Relaxed structures: Hf2TiC3

In Hf2TiC3, every Ti atom was replaced by Zr or W. Each began in the structure of Hf2TiC3, and the atoms and the lattice relaxed within its symmetry.

Hf2TiC3 (I4/mmm), relaxed in optB86b-vdW (VASP):
{"group": "I4/mmm", "cell": {"a": 3.218, "c": 13.586}, "sites": [["C", "2a", 0, 0, 0], ["C", "4e", 0, 0, 0.3373], ["Hf", "4e", 0, 0, 0.1642], ["Ti", "2b", 0, 0, 0.5]]}

Hf2TiC3 (I4/mmm), relaxed in r2SCAN+SOC (our DFT code):
{"group": "I4/mmm", "cell": {"a": 3.221, "c": 13.602}, "sites": [["C", "2a", 0, 0, 0], ["C", "4e", 0, 0, 0.3373], ["Hf", "4e", 0, 0, 0.1639], ["Ti", "2b", 0, 0, 0.5]]}

Hf2TiC3 (I4/mmm), relaxed in optB88-vdW (CP2K):
{"group": "I4/mmm", "cell": {"a": 3.227, "c": 13.629}, "sites": [["C", "2a", 0, 0, 0], ["C", "4e", 0, 0, 0.3371], ["Hf", "4e", 0, 0, 0.164], ["Ti", "2b", 0, 0, 0.5]]}

Hf2ZrC3 (I4/mmm), relaxed in optB86b-vdW (VASP):
{"group": "I4/mmm", "cell": {"a": 3.29, "c": 13.957}, "sites": [["C", "2a", 0, 0, 0], ["C", "4e", 0, 0, 0.3324], ["Hf", "4e", 0, 0, 0.1671], ["Zr", "2b", 0, 0, 0.5]]}

Hf2WC3 (I4/mmm), unstable to distortion according to a learned potential, relaxed in r2SCAN (our DFT code):
{"group": "I4/mmm", "cell": {"a": 3.212, "c": 13.55}, "sites": [["C", "2a", 0, 0, 0], ["C", "4e", 0, 0, 0.3378], ["Hf", "4e", 0, 0, 0.1655], ["W", "2b", 0, 0, 0.5]]}

Hf2WC3 (I4/mmm), unstable to distortion according to a learned potential, relaxed in optB86b-vdW (VASP):
{"group": "I4/mmm", "cell": {"a": 3.209, "c": 13.543}, "sites": [["C", "2a", 0, 0, 0], ["C", "4e", 0, 0, 0.3375], ["Hf", "4e", 0, 0, 0.1657], ["W", "2b", 0, 0, 0.5]]}

Hf2WC3 (I4/mmm), unstable to distortion according to a learned potential, relaxed in r2SCAN+SOC (our DFT code):
{"group": "I4/mmm", "cell": {"a": 3.21, "c": 13.542}, "sites": [["C", "2a", 0, 0, 0], ["C", "4e", 0, 0, 0.3377], ["Hf", "4e", 0, 0, 0.1655], ["W", "2b", 0, 0, 0.5]]}

Hf2WC3 (I4/mmm), unstable to distortion according to a learned potential, relaxed in optB88-vdW (CP2K):
{"group": "I4/mmm", "cell": {"a": 3.216, "c": 13.575}, "sites": [["C", "2a", 0, 0, 0], ["C", "4e", 0, 0, 0.3375], ["Hf", "4e", 0, 0, 0.1655], ["W", "2b", 0, 0, 0.5]]}

Hf2ZrC3 (I4/mmm), held on the lattice of Hf2TiC3, relaxed in r2SCAN (our DFT code):
{"group": "I4/mmm", "cell": {"a": 3.223, "c": 13.611}, "sites": [["C", "2a", 0, 0, 0], ["C", "4e", 0, 0, 0.3324], ["Hf", "4e", 0, 0, 0.167], ["Zr", "2b", 0, 0, 0.5]]}

Hf2ZrC3 (I4/mmm), held on the lattice of Hf2TiC3, relaxed in PBEsol (our DFT code):
{"group": "I4/mmm", "cell": {"a": 3.199, "c": 13.507}, "sites": [["C", "2a", 0, 0, 0], ["C", "4e", 0, 0, 0.3325], ["Hf", "4e", 0, 0, 0.1669], ["Zr", "2b", 0, 0, 0.5]]}

Hf2ZrC3 (I4/mmm), held on the lattice of Hf2TiC3, relaxed in optB86b-vdW (VASP):
{"group": "I4/mmm", "cell": {"a": 3.218, "c": 13.587}, "sites": [["C", "2a", 0, 0, 0], ["C", "4e", 0, 0, 0.3325], ["Hf", "4e", 0, 0, 0.167], ["Zr", "2b", 0, 0, 0.5]]}

Hf2ZrC3 (I4/mmm), held on the lattice of Hf2TiC3, relaxed in optB88-vdW (CP2K):
{"group": "I4/mmm", "cell": {"a": 3.227, "c": 13.631}, "sites": [["C", "2a", 0, 0, 0], ["C", "4e", 0, 0, 0.3321], ["Hf", "4e", 0, 0, 0.1671], ["Zr", "2b", 0, 0, 0.5]]}
